Relaxed structures: GaAl5N6

In GaAl5N6, every Ga atom was replaced by B, Sc or In. Each began in the structure of GaAl5N6, and the atoms and the lattice relaxed within its symmetry.

GaAl5N6 (P3m1), relaxed in PBEsol (VASP):
{"group": "P3m1", "cell": {"a": 3.11, "c": 15.233}, "sites": [["Al", "1a", 0, 0, 0.501], ["Al", "1a", 0, 0, 0.9977], ["Al", "1b", "1/3", "2/3", 0.6667], ["Al", "1c", "2/3", "1/3", 0.3353], ["Al", "1c", "2/3", "1/3", 0.8323], ["Ga", "1b", "1/3", "2/3", 0.1669], ["N", "1a", 0, 0, 0.1215], ["N", "1a", 0, 0, 0.6255], ["N", "1b", "1/3", "2/3", 0.2952], ["N", "1b", "1/3", "2/3", 0.7912], ["N", "1c", "2/3", "1/3", 0.4599], ["N", "1c", "2/3", "1/3", 0.9568]]}

BAl5N6 (P3m1), unstable to distortion according to a learned potential, relaxed in PBEsol (VASP):
{"group": "P3m1", "cell": {"a": 3.022, "c": 14.785}, "sites": [["Al", "1a", 0, 0, 0.0111], ["Al", "1a", 0, 0, 0.4938], ["Al", "1b", "1/3", "2/3", 0.6663], ["Al", "1c", "2/3", "1/3", 0.3212], ["Al", "1c", "2/3", "1/3", 0.8389], ["B", "1b", "1/3", "2/3", 0.1741], ["N", "1a", 0, 0, 0.1391], ["N", "1a", 0, 0, 0.6209], ["N", "1b", "1/3", "2/3", 0.277], ["N", "1b", "1/3", "2/3", 0.7934], ["N", "1c", "2/3", "1/3", 0.4483], ["N", "1c", "2/3", "1/3", 0.966]]}

InAl5N6 (P3m1), relaxed in PBEsol (VASP):
{"group": "P3m1", "cell": {"a": 3.16, "c": 15.627}, "sites": [["Al", "1a", 0, 0, 0.5063], ["Al", "1a", 0, 0, 0.9881], ["Al", "1b", "1/3", "2/3", 0.667], ["Al", "1c", "2/3", "1/3", 0.3456], ["Al", "1c", "2/3", "1/3", 0.8277], ["In", "1b", "1/3", "2/3", 0.1689], ["N", "1a", 0, 0, 0.1072], ["N", "1a", 0, 0, 0.6274], ["N", "1b", "1/3", "2/3", 0.3079], ["N", "1b", "1/3", "2/3", 0.7881], ["N", "1c", "2/3", "1/3", 0.4668], ["N", "1c", "2/3", "1/3", 0.9489]]}

ScAl5N6 (P3m1), held on the lattice of GaAl5N6, relaxed in PBEsol (VASP):
{"group": "P3m1", "cell": {"a": 3.11, "c": 15.233}, "sites": [["Al", "1a", 0, 0, 0.505], ["Al", "1a", 0, 0, 0.9897], ["Al", "1b", "1/3", "2/3", 0.6666], ["Al", "1c", "2/3", "1/3", 0.3435], ["Al", "1c", "2/3", "1/3", 0.8281], ["N", "1a", 0, 0, 0.1117], ["N", "1a", 0, 0, 0.6277], ["N", "1b", "1/3", "2/3", 0.3042], ["N", "1b", "1/3", "2/3", 0.7892], ["N", "1c", "2/3", "1/3", 0.4663], ["N", "1c", "2/3", "1/3", 0.9508], ["Sc", "1b", "1/3", "2/3", 0.1671]]}
